Relaxed structures: Co2Pd3Ni4

Films of Co2Pd3Ni4 with (001) faces were cut to different thicknesses. Each has the bulk's composition, and bare surfaces. Indices refer to the conventional cell of the ordered crystal (C2/m). The in-plane lattice was held at the bulk's, and all atoms relaxed.

The (001) surface of Co2Pd3Ni4 (C2/m), 5.5 Å film, spin-polarized, relaxed in PBEsol:
9
Lattice="3.6122 0 0 -1.8061 5.4028 0 0 0 16.7376" pbc="T T F"
Pd 1.806 1.774 6.414
Co 0 3.683 6.706
Ni 1.806 5.22 6.67
Ni 1.806 3.555 8.345
Pd 0 1.746 8.369
Ni 0 5.339 8.392
Co 1.806 5.211 10.031
Ni 0 3.674 10.068
Pd 1.806 1.717 10.324

The (001) surface of Co2Pd3Ni4 (C2/m), 5.5 Å film, spin-polarized, relaxed in r2SCAN:
9
Lattice="3.6308 0 0 -1.8154 5.4721 0 0 0 16.7376" pbc="T T F"
Pd 1.815 1.823 6.392
Co 0 3.725 6.666
Ni 1.815 5.323 6.667
Ni 1.815 3.614 8.332
Pd 0 1.768 8.369
Ni 0 5.394 8.405
Ni 0 3.685 10.07
Co 1.815 5.283 10.072
Pd 1.815 1.713 10.345

The (001) surface of Co2Pd3Ni4 (C2/m), 11.0 Å film, spin-polarized, relaxed in PBEsol:
18
Lattice="3.6122 0 0 -1.8061 5.4028 0 0 0 22.245" pbc="T T F"
Pd 1.806 1.778 6.4
Co 0 3.673 6.701
Ni 1.806 5.202 6.671
Pd 0 1.738 8.32
Ni 1.806 3.594 8.399
Ni 0 5.284 8.393
Pd 1.806 1.682 10.227
Ni 0 3.626 10.187
Co 1.806 5.279 10.215
Pd 1.806 3.555 12.018
Co 0 5.36 12.03
Ni 0 1.611 12.058
Ni 1.806 1.643 13.846
Pd 0 3.499 13.925
Ni 1.806 5.355 13.852
Co 0 1.564 15.544
Ni 1.806 0.035 15.574
Pd 1.806 3.459 15.845

The (001) surface of Co2Pd3Ni4 (C2/m), 16.5 Å film, spin-polarized, relaxed in PBEsol:
27
Lattice="3.6122 0 0 -1.8061 5.4028 0 0 0 27.7525" pbc="T T F"
Pd 1.806 1.78 6.398
Co 0 3.675 6.701
Ni 1.806 5.2 6.668
Pd 0 1.738 8.319
Ni 1.806 3.595 8.396
Ni 0 5.286 8.393
Pd 1.806 1.679 10.229
Ni 0 3.626 10.18
Co 1.806 5.277 10.217
Pd 1.806 3.555 12.01
Co 0 5.355 12.034
Ni 0 1.599 12.069
Ni 1.806 1.603 13.855
Pd 0 3.491 13.876
Ni 1.806 5.38 13.897
Co 0 1.627 15.718
Pd 1.806 3.427 15.742
Ni 0 5.383 15.683
Co 1.806 1.705 17.535
Pd 1.806 5.303 17.523
Ni 0 3.356 17.572
Ni 0 1.696 19.359
Ni 1.806 3.387 19.357
Pd 0 5.245 19.433
Ni 1.806 1.782 21.085
Co 0 3.307 21.051
Pd 1.806 5.202 21.355

The (001) surface of Co2Pd3Ni4 (C2/m), 16.5 Å film, spin-polarized, relaxed in r2SCAN:
27
Lattice="3.6308 0 0 -1.8154 5.4721 0 0 0 27.7525" pbc="T T F"
Pd 1.815 1.817 6.361
Co 0 3.711 6.628
Ni 1.815 5.324 6.666
Pd 0 1.787 8.307
Ni 1.815 3.676 8.377
Ni 0 5.355 8.378
Pd 1.815 1.712 10.219
Ni 0 3.683 10.163
Co 1.815 5.37 10.2
Pd 1.815 3.609 11.993
Co 0 5.434 12.038
Ni 0 1.632 12.065
Ni 1.815 1.624 13.867
Pd 0 3.536 13.876
Ni 1.815 5.447 13.886
Co 0 1.638 15.714
Ni 0 5.44 15.688
Pd 1.815 3.463 15.76
Pd 1.815 5.36 17.533
Co 1.815 1.702 17.553
Ni 0 3.388 17.589
Ni 0 1.716 19.375
Ni 1.815 3.396 19.375
Pd 0 5.285 19.445
Ni 1.815 1.748 21.086
Co 0 3.361 21.125
Pd 1.815 5.254 21.391

The (001) surface of Co2Pd3Ni4 (C2/m), 22.0 Å film, spin-polarized, relaxed in PBEsol:
36
Lattice="3.6122 0 0 -1.8061 5.4028 0 0 0 33.2599" pbc="T T F"
Pd 1.806 1.778 6.4
Co 0 3.674 6.704
Ni 1.806 5.199 6.671
Pd 0 1.736 8.321
Ni 1.806 3.592 8.397
Ni 0 5.284 8.396
Pd 1.806 1.678 10.23
Ni 0 3.624 10.181
Co 1.806 5.276 10.217
Pd 1.806 3.553 12.011
Co 0 5.354 12.034
Ni 0 1.598 12.068
Ni 1.806 1.604 13.856
Pd 0 3.49 13.877
Ni 1.806 5.38 13.895
Co 0 1.624 15.72
Pd 1.806 3.424 15.745
Ni 0 5.382 15.676
Co 1.806 1.701 17.539
Pd 1.806 5.303 17.515
Ni 0 3.346 17.584
Ni 0 1.721 19.404
Ni 1.806 3.347 19.365
Pd 0 5.238 19.383
Ni 1.806 1.727 21.192
Co 0 3.374 21.226
Pd 1.806 5.174 21.249
Pd 0 1.647 23.03
Co 1.806 3.452 23.042
Ni 0 5.104 23.078
Pd 1.806 1.589 24.939
Ni 0 3.443 24.864
Ni 1.806 5.136 24.863
Ni 1.806 3.529 26.589
Co 0 5.054 26.556
Pd 0 1.547 26.86

The (001) surface of Co2Pd3Ni4 (C2/m), 22.0 Å film, spin-polarized, relaxed in r2SCAN:
36
Lattice="3.6308 0 0 -1.8154 5.4721 0 0 0 33.2599" pbc="T T F"
Pd 1.815 1.827 6.352
Co 0 3.718 6.617
Ni 1.815 5.333 6.653
Pd 0 1.792 8.297
Ni 1.815 3.683 8.365
Ni 0 5.363 8.369
Pd 1.815 1.721 10.21
Ni 0 3.692 10.154
Co 1.815 5.378 10.189
Pd 1.815 3.618 11.984
Co 0 5.44 12.028
Ni 0 1.642 12.053
Ni 1.815 1.636 13.858
Pd 0 3.545 13.867
Ni 1.815 5.46 13.879
Co 0 1.649 15.714
Pd 1.815 3.47 15.748
Ni 0 5.451 15.67
Co 1.815 1.719 17.546
Pd 1.815 5.37 17.511
Ni 0 3.388 17.59
Ni 0 1.732 19.402
Ni 1.815 3.379 19.381
Pd 0 5.294 19.393
Ni 1.815 1.726 21.207
Co 0 3.4 21.232
Pd 1.815 5.222 21.276
Pd 0 1.647 23.05
Co 1.815 3.462 23.071
Ni 0 5.148 23.106
Ni 0 3.477 24.891
Ni 1.815 5.156 24.895
Pd 1.815 1.575 24.963
Ni 1.815 3.507 26.607
Co 0 5.121 26.643
Pd 0 1.54 26.908
